Crystal record: GaAl11 (Amm2)

The starting structure is that of Al (P6_3/mmc), with 1/12 of the Al replaced by Ga in one ordered arrangement.

The geometry is from PBEsol (VASP, 450 eV cutoff) under symmetry constraints. Values from the machine-learned potential PET-MAD-S 1.6 follow a separate relaxation.

Computing times, on virtual CPUs of a shared server
Method | k-points | One run
PBEsol (VASP) | 11×11×4 | 2.6 min on 4 CPUs
PET-MAD-S 1.6 | n/a | under 1 s on 1 CPU
One run is the wall time to compute the 12-atom cell from scratch, at fixed geometry with those k-points, plus any analysis of its bands, orbitals and charges, which differs between methods.

The density of states is a broadened average over interpolated bands, and can be 20% or more from the value at the Fermi level itself. The k-mesh alone can make changes of about 3% in the density of states, so its trend here is hardly resolved.

Property | Method and value
Formation energy (eV/atom) | PBEsol gives 0.007, PET-MAD-S 1.6 gives 0.037
Volume per atom (Å³) | PBEsol gives 16.32, PET-MAD-S 1.6 gives 16.05
Bulk modulus (GPa) | PET-MAD-S 1.6 gives 82
Density of states within 0.4 eV of E_F (states/eV per atom) | PBEsol gives 0.39

It has no band gap in PBEsol, and the states at the Fermi level are mainly Al p and Al s.

At 0 K, PET-MAD-S 1.6 finds no imaginary vibration in a supercell of 48 atoms.

The crystal is orthorhombic (Amm2). Its primitive cell in POSCAR format:
GaAl11
1.0
2.8495 0 0
-1.4247 7.331 0
0 0 9.373
Al Ga
11 1
Direct
0.9997 0.9994 0.7499
0.1104 0.2208 0
0.9997 0.9994 0.2501
0.5559 0.1118 0.5
0.6666 0.3332 0.7503
0.6666 0.3332 0.2497
0.2219 0.4438 0.5
0.3334 0.6667 0.7485
0.4448 0.8897 0
0.3334 0.6667 0.2515
0.889 0.7779 0.5
0.7786 0.5572 0